Trigonal Sr2BiSbO6 from first principles

This crystal was modelled from Ca2BiSbO6 (R3) by replacing Ca by Sr.

Method
r2SCAN: meta-GGA DFT (our DFT code), gave the structure
G0W0@PBEsol: many-body GW (VASP), at the r2SCAN geometry

Computing times, on virtual CPUs of a shared AMD EPYC server
Method | k-points | One run
r2SCAN (our DFT code) | 6×6×6 | 51 s on 1 CPU
r2SCAN+D4 (our DFT code) | 6×6×6 | 30 s on 1 CPU
HSE06 (our DFT code) | 3×3×3 | 32 s on 1 CPU
DD-RSH-CAM (VASP) | 3×3×3 | not given
G0W0@PBEsol (VASP) | 4×4×4 | not given
QSGW (VASP) | 2×2×2 | not given
G0W0+BSE (VASP) | 6×6×6 | not given
One run is the wall time to compute the 10-atom cell from scratch, at fixed geometry with those k-points, plus any analysis of its bands, orbitals and charges, which differs between methods. One run of DD-RSH-CAM (VASP) leaves out the run for its permittivity. The time of a method with +BSE in its name includes its semilocal bands and screening, but not the run whose gap it borrows.

The G0W0@PBEsol gap is rough, as its basis and k-mesh aren't fully converged. Spin-orbit coupling is left out of the properties listed below, though the crystal holds Bi and Sb.

Structure
The crystal is trigonal (R-3). Its primitive cell in JSON:
{"lattice_angstrom": [[3.0023, 1.7334, 4.7399], [-3.0023, 1.7334, 4.7399], [0.0, -3.4668, 4.7399]], "species": ["O", "O", "O", "O", "O", "O", "Sr", "Sr", "Sb", "Bi"], "fractional": [[0.9753, 0.1461, 0.5069], [0.1461, 0.5069, 0.9753], [0.5069, 0.9753, 0.1461], [0.4352, 0.0744, 0.606], [0.0744, 0.606, 0.4352], [0.606, 0.4352, 0.0744], [0.0495, 0.0495, 0.0495], [0.5318, 0.5318, 0.5318], [0.2906, 0.2906, 0.2906], [0.7906, 0.7906, 0.7906]]}

Properties
Property | Method and value
Band gap (eV) | r2SCAN gives 2.76, G0W0@PBEsol gives 3.48
Formation energy (eV/atom) | r2SCAN gives −2.225
Volume per atom (Å³) | r2SCAN gives 14.80
Mean static permittivity | r2SCAN gives 29.8

In r2SCAN the gap is indirect; the valence edge is mainly O p and Bi s; the conduction edge is mainly Bi p, Sb s and O p. QSGW tends to overestimate gaps. The self-consistent QSGW in the program VASP gives a band gap of 4.41 eV. Local-orbital PBEsol in the program CP2K disagrees on the band gap, giving 1.88 eV. Excitons were added by the Bethe-Salpeter equation (G0W0+BSE, in VASP), on r2SCAN bands moved rigidly to the gap of G0W0@PBEsol. In tests, such excitons' binding energies lay 10 to 90% above those of published calculations. The ions are held still. In a polar crystal their screening weakens the real binding, at times severalfold if it is well under 1 eV. The equation's k-mesh and limited bands can put its refractive index 5% off, or 10% near the absorption edge. Too narrow a borrowed gap puts the excitons too low by as much, and an index too high. In G0W0+BSE, the lowest direct exciton's binding energy is 0.46 eV, the lowest bright exciton's energy is 3.67 eV and the mean refractive index at 589 nm is 2.28. The binding energy counts from the smallest direct gap, and that exciton is bright.

Stability
At 0 K, r2SCAN finds no imaginary vibration at the zone centre.